Relaxed structures: PbZrO3

Shear strain was applied to PbZrO3 between [100] and [010]. The strain is the decrease of the right angle between them, in hundredths of a radian. Only the atoms relaxed in the strained cells.

PbZrO3 (Amm2), unstable to distortion according to a learned potential, relaxed in optB88-vdW (VASP):
{"group": "Amm2", "cell": {"a": 4.148, "b": 5.902, "c": 6.031}, "sites": [["O", "2a", 0, 0, 0.611], ["O", "4e", 0.5, 0.2343, 0.8501], ["Pb", "2a", 0, 0, 0.0074], ["Zr", "2b", 0.5, 0, 0.5635]]}

PbZrO3 (Amm2), +1.5% shear strain between [100] and [010], relaxed in HSE06 (our DFT code):
{"group": "C2", "cell": {"a": 5.877, "b": 6.014, "c": 4.129, "beta": 90.86}, "sites": [["O", "2a", 0, 0.3861, 0], ["O", "4c", 0.2347, 0.1482, 0.5009], ["Pb", "2a", 0, 0.9986, 0], ["Zr", "2b", 0, 0.4369, 0.5]]}

PbZrO3 (Amm2), +1.5% shear strain between [100] and [010], relaxed in PBEsol (our DFT code):
{"group": "C2", "cell": {"a": 5.862, "b": 5.995, "c": 4.116, "beta": 90.86}, "sites": [["O", "2a", 0, 0.387, 0], ["O", "4c", 0.2338, 0.1494, 0.5017], ["Pb", "2a", 0, 0.9948, 0], ["Zr", "2b", 0, 0.4373, 0.5]]}

PbZrO3 (Amm2), +1.5% shear strain between [100] and [010], relaxed in r2SCAN (our DFT code):
{"group": "C2", "cell": {"a": 5.894, "b": 6.024, "c": 4.134, "beta": 90.86}, "sites": [["O", "2a", 0, 0.3859, 0], ["O", "4c", 0.2343, 0.1487, 0.5011], ["Pb", "2a", 0, 0.997, 0], ["Zr", "2b", 0, 0.4378, 0.5]]}

PbZrO3 (Amm2), +3% shear strain between [100] and [010], relaxed in HSE06 (our DFT code):
{"group": "C2", "cell": {"a": 5.878, "b": 6.014, "c": 4.129, "beta": 91.72}, "sites": [["O", "2a", 0, 0.3861, 0], ["O", "4c", 0.2348, 0.1483, 0.5017], ["Pb", "2a", 0, 0.9985, 0], ["Zr", "2b", 0, 0.4369, 0.5]]}

PbZrO3 (Amm2), +3% shear strain between [100] and [010], relaxed in PBEsol (our DFT code):
{"group": "C2", "cell": {"a": 5.862, "b": 5.995, "c": 4.116, "beta": 91.72}, "sites": [["O", "2a", 0, 0.3869, 0], ["O", "4c", 0.2339, 0.1495, 0.5033], ["Pb", "2a", 0, 0.9948, 0], ["Zr", "2b", 0, 0.4373, 0.5]]}

PbZrO3 (Amm2), +3% shear strain between [100] and [010], relaxed in r2SCAN (our DFT code):
{"group": "C2", "cell": {"a": 5.895, "b": 6.024, "c": 4.134, "beta": 91.72}, "sites": [["O", "2a", 0, 0.3858, 0], ["O", "4c", 0.2344, 0.1488, 0.5022], ["Pb", "2a", 0, 0.9969, 0], ["Zr", "2b", 0, 0.4377, 0.5]]}

PbZrO3 (Amm2), +4.5% shear strain between [100] and [010], relaxed in HSE06 (our DFT code):
{"group": "C2", "cell": {"a": 5.878, "b": 6.014, "c": 4.129, "beta": 92.58}, "sites": [["O", "2a", 0, 0.386, 0], ["O", "4c", 0.235, 0.1484, 0.5026], ["Pb", "2a", 0, 0.9985, 0], ["Zr", "2b", 0, 0.4368, 0.5]]}

PbZrO3 (Amm2), +4.5% shear strain between [100] and [010], relaxed in PBEsol (our DFT code):
{"group": "C2", "cell": {"a": 5.863, "b": 5.995, "c": 4.116, "beta": 92.58}, "sites": [["O", "2a", 0, 0.3868, 0], ["O", "4c", 0.2341, 0.1496, 0.505], ["Pb", "2a", 0, 0.9947, 0], ["Zr", "2b", 0, 0.4372, 0.5]]}

PbZrO3 (Amm2), +4.5% shear strain between [100] and [010], relaxed in r2SCAN (our DFT code):
{"group": "C2", "cell": {"a": 5.896, "b": 6.024, "c": 4.135, "beta": 92.58}, "sites": [["O", "2a", 0, 0.3857, 0], ["O", "4c", 0.2345, 0.1489, 0.5033], ["Pb", "2a", 0, 0.9969, 0], ["Zr", "2b", 0, 0.4377, 0.5]]}

PbZrO3 (Amm2), +4.5% shear strain between [100] and [010], relaxed in optB88-vdW (VASP):
{"group": "C2", "cell": {"a": 5.904, "b": 6.032, "c": 4.149, "beta": 92.58}, "sites": [["O", "2a", 0, 0.3887, 0], ["O", "4c", 0.2346, 0.1502, 0.5044], ["Pb", "2a", 0, 0.9925, 0], ["Zr", "2b", 0, 0.4364, 0.5]]}
